Computed properties of CuHg2BSe4 (I-4)

CuHg2BSe4 was modelled from CuHg2BS4 (I-4) by replacing S by Se.

Method
Structure relaxed by r2SCAN in the program VASP. Also run on that structure: the hybrid HSE06 (VASP). Relaxed separately: PBEsol (VASP) and the machine-learned potential MACE-MPA-0+D3(BJ).

Computing times, on virtual CPUs of a shared Intel Xeon server
Method | k-points | One run
r2SCAN (VASP) | 7×7×7 | not given
PBEsol (VASP) | 7×7×7 | not given
r2SCAN+D3(BJ) (GPAW) | 7×7×7 | 5.5 min on 8 CPUs
mBEEF (VASP) | 7×7×7 | not given
HSE06 (VASP) | 4×4×4 | not given
MACE-MPA-0+D3(BJ) | n/a | under 1 s on 1 CPU
One run is the wall time to compute the 8-atom cell from scratch, at fixed geometry with those k-points, plus any analysis of its bands, orbitals and charges, which differs between methods.

Spin-orbit coupling is left out of the properties listed below, though the crystal holds Hg. Optical values are for the mean permittivity over polarisations, from direct transitions, broadened by 0.1 eV or more, and lack excitons, local fields and phonons. They have a k-mesh of their own (10×10×10), which can leave them a few per cent off. For HSE06 they come from the transitions of r2SCAN, all moved by the difference between the direct gaps, which can jump by a few tenths of an eV where that gap changes its k-point or its bands. The onset of absorption is not the band gap. In tests on known crystals, it was typically 23% too low in PBEsol and 8% too low in r2SCAN, but 9% too high with the hybrid HSE06. In tests on known crystals, the index and extinction at 193 nm were typically 0.1 off, and at times 0.6. A method whose gap is too narrow can find absorption in a crystal that is really transparent at that wavelength.

Structure
data_CuHg2BSe4
_symmetry_space_group_name_H-M 'I-4'
_symmetry_Int_Tables_number 82
_cell_length_a 5.78
_cell_length_b 5.78
_cell_length_c 10.773
_cell_angle_alpha 90
_cell_angle_beta 90
_cell_angle_gamma 90
loop_
_atom_site_label
_atom_site_fract_x
_atom_site_fract_y
_atom_site_fract_z
B1 0 0.5 0.25
Se1 0.1832 0.2768 0.1344
Cu1 0 0 0
Hg1 0 0 0.5
Hg2 0.5 0 0.25

Cu has 4 Se at 2.40 Å; Hg has 4 Se at 2.67 to 2.73 Å; B has 4 Se at 2.08 Å.

Stability
At 0 K, MACE-MPA-0+D3(BJ) finds no imaginary vibration in a supercell of 64 atoms.

Properties
Property | r2SCAN | HSE06 | PBEsol | MACE-MPA-0+D3(BJ)
Band gap (eV) | 0.03 | 0.72 | 0.00 | n/a
Formation energy (eV/atom) | −0.202 | n/a | −0.150 | −0.144
Volume per atom (Å³) | 22.50 | n/a | 22.02 | 22.48
Onset of strong absorption (10 per μm), in eV | 1.50 | 1.83 | n/a | n/a
Reflectance at 589 nm (%) | 37.0 | 32.6 | 40.3 | n/a
Refractive index at 589 nm | 3.46 | 3.53 | 3.50 | n/a
Extinction coefficient at 193 nm | 1.71 | 1.84 | 1.79 | n/a

The r2SCAN gap is so narrow that the bands may be crossed or inverted.